Relaxed structures: FeRhPd

Films of FeRhPd with (100) faces were cut to different thicknesses. Each has the bulk's composition, and bare surfaces. The in-plane lattice was held at the bulk's, and all atoms relaxed.

The (100) surface of FeRhPd (P4/nmm), 4.0 Å film, spin-polarized, relaxed in PBEsol:
9
Lattice="2.6846 0 0 0 11.0219 0 0 0 15.6866" pbc="T T F"
Pd 0 4.405 6.49
Rh 0 1.045 6.598
Fe 0 8.312 6.71
Fe 1.342 2.756 7.843
Pd 1.342 6.43 7.843
Rh 1.342 10.123 7.843
Fe 0 8.312 8.977
Rh 0 1.045 9.088
Pd 0 4.405 9.196

The (100) surface of FeRhPd (P4/nmm), 5.4 Å film, spin-polarized, relaxed in PBEsol:
12
Lattice="2.6846 0 0 0 11.0219 0 0 0 17.0299" pbc="T T F"
Pd 0 4.147 6.539
Fe 0 8.323 6.544
Rh 0 1.264 6.765
Pd 1.342 6.336 7.527
Rh 1.342 10.198 7.641
Fe 1.342 2.826 8.185
Fe 0 8.196 8.845
Rh 0 0.824 9.389
Pd 0 4.686 9.503
Rh 1.342 9.757 10.265
Fe 1.342 2.699 10.486
Pd 1.342 6.875 10.491

The (100) surface of FeRhPd (P4/nmm), 6.7 Å film, spin-polarized, relaxed in PBEsol:
15
Lattice="2.6846 0 0 0 11.0219 0 0 0 18.3732" pbc="T T F"
Pd 0 4.401 6.506
Rh 0 0.997 6.609
Fe 0 8.367 6.728
Pd 1.342 6.484 7.722
Fe 1.342 2.713 7.817
Rh 1.342 10.105 7.809
Rh 0 1.008 9.187
Pd 0 4.514 9.187
Fe 0 8.245 9.187
Fe 1.342 2.713 10.556
Rh 1.342 10.105 10.565
Pd 1.342 6.484 10.651
Fe 0 8.367 11.646
Rh 0 0.997 11.764
Pd 0 4.401 11.867
